Relaxed structures: In3GaN4

The amount of Pb in strained In3GaN4 was varied, by putting it in place of one In atom (site 2 of 2) in cells of 32 and 16 atoms. In each cell the atoms and the lattice normal to the strained plane relaxed.

In3GaN4 (P-42m), under +0.75% of biaxial strain in the (001) plane, relaxed in PBEsol (Quantum ESPRESSO):
{"group": "P-42m", "cell": {"a": 4.9, "c": 4.797}, "sites": [["Ga", "1b", 0.5, 0.5, 0.5], ["In", "1c", 0, 0, 0.5], ["In", "2e", 0, 0.5, 0], ["N", "4n", 0.265, 0.265, 0.7348]]}

Pb substituting for In (site 2 of 2) in In3GaN4 (P-42m), under +0.75% of biaxial strain in the (001) plane, 8.33% Pb, relaxed in PBEsol (Quantum ESPRESSO):
{"group": "I-42m", "cell": {"a": 9.8, "c": 9.698}, "sites": [["Ga", "8i", 0.2484, 0.2484, 0.9983], ["In", "2a", 0, 0, 0], ["In", "4c", 0, 0.5, 0], ["In", "16j", 0.0013, 0.2516, 0.2479], ["N", "8i", 0.1324, 0.1324, 0.1168], ["N", "8i", 0.1356, 0.1356, 0.6209], ["N", "16j", 0.1321, 0.3672, 0.3828], ["Pb", "2b", 0, 0, 0.5]]}

Pb substituting for In (site 2 of 2) in In3GaN4 (P-42m), under +0.75% of biaxial strain in the (001) plane, 16.7% Pb, relaxed in PBEsol (Quantum ESPRESSO):
{"group": "I-4m2", "cell": {"a": 6.93, "c": 9.798}, "sites": [["Ga", "4f", 0, 0.5, 0.5016], ["In", "2b", 0, 0, 0.5], ["In", "8h", 0.2486, 0.2514, 0.75], ["N", "8i", 0, 0.2651, 0.6172], ["N", "8i", 0, 0.2727, 0.121], ["Pb", "2a", 0, 0, 0]]}
